Triclinic AgBiNb4O12 from first principles

This crystal was modelled from AgBiV4O12 (P-1; itself made from MgV2O6 by substitution) by replacing V by Nb.

VASP relaxed the cell in PBE, with PBE PAW potentials (O, Nb_sv, Ag, Bi_d), a 520 eV cutoff, Gaussian smearing of 0.02 eV. A copy was also relaxed with the machine-learned potential SevenNet-0.

Computing times, on virtual CPUs of a shared server
Method | k-points | One run
PBE (VASP) | 4×3×3 | 4.9 min on 4 CPUs
SevenNet-0 | n/a | under 1 s on 1 CPU
One run is the wall time to compute the 18-atom cell from scratch, at fixed geometry with those k-points, plus any analysis of its bands, orbitals and charges, which differs between methods.

Spin-orbit coupling is left out of the properties listed below, though the crystal holds Bi.

Triclinic, P-1 (No. 2), with a = 5.875 Å, b = 7.666 Å, c = 7.708 Å, α = 90.0°, β = 109.5°, γ = 98.6°
O 2i (0.469, 0.892, 0.116), 2i (0.478, 0.094, 0.370), 2i (0.209, 0.275, 0.041), 2i (0.266, 0.636, 0.346), 2i (0.203, 0.254, 0.561), 2i (0.737, 0.357, 0.216)
Nb 2i (0.493, 0.178, 0.624), 2i (0.480, 0.181, 0.120)
Ag 1c (0, 1/2, 0)
Bi 1g (0, 1/2, 1/2)

Nb has 5 O at 1.77 to 2.20 Å; Ag has 6 O at 2.23 to 2.75 Å; Bi has 6 O at 2.34 to 2.38 Å.

At 0 K, SevenNet-0 finds no imaginary vibration in a supercell of 36 atoms.

Band gap (eV): PBE gives 2.33
Formation energy (eV/atom): PBE gives −2.268
Volume per atom (Å³): PBE gives 17.95, SevenNet-0 gives 18.70
Bulk modulus (GPa): SevenNet-0 gives 44
Harmonic-mean electron mass (m_e): PBE gives 3.590

In PBE the gap is nearly direct; the valence edge is mainly Ag d and O p; the conduction edge is mainly Nb d. Local-orbital PBE+U in the program SIESTA has no result, as its relaxation didn't settle in 14 steps.